Relaxed structures: ZrNi5

Biaxial strain was applied to ZrNi5 in the (111) plane. Positive strain is tensile. The atoms and the rest of the lattice relaxed, so that the only stress is the imposed one.

ZrNi5 (F-43m), -0.8% biaxial strain in the (111) plane, spin-polarized, relaxed in PBE (VASP):
{"group": "R3m", "cell": {"a": 4.702, "c": 11.685}, "sites": [["Ni", "3a", 0, 0, 0.2494], ["Ni", "3a", 0, 0, 0.6241], ["Ni", "9b", 0.0025, 0.5012, 0.1256], ["Zr", "3a", 0, 0, 0.9997]]}

ZrNi5 (F-43m), -1.6% biaxial strain in the (111) plane, spin-polarized, relaxed in PBE (VASP):
{"group": "R3m", "cell": {"a": 4.664, "c": 11.761}, "sites": [["Ni", "3a", 0, 0, 0.2487], ["Ni", "3a", 0, 0, 0.6242], ["Ni", "9b", 0.0022, 0.5011, 0.1259], ["Zr", "3a", 0, 0, 0.9994]]}

ZrNi5 (F-43m), -2.4% biaxial strain in the (111) plane, spin-polarized, relaxed in PBE (VASP):
{"group": "R3m", "cell": {"a": 4.626, "c": 11.84}, "sites": [["Ni", "3a", 0, 0, 0.2479], ["Ni", "3a", 0, 0, 0.6242], ["Ni", "9b", 0.0021, 0.501, 0.1262], ["Zr", "3a", 0, 0, 0.9991]]}

ZrNi5 (F-43m), -2.4% biaxial strain in the (111) plane, other dimensions held, spin-polarized, relaxed in PBE (VASP):
{"group": "R3m", "cell": {"a": 4.626, "c": 11.611}, "sites": [["Ni", "3a", 0, 0, 0.249], ["Ni", "3a", 0, 0, 0.6241], ["Ni", "9b", 0.0023, 0.5012, 0.1258], ["Zr", "3a", 0, 0, 0.9995]]}
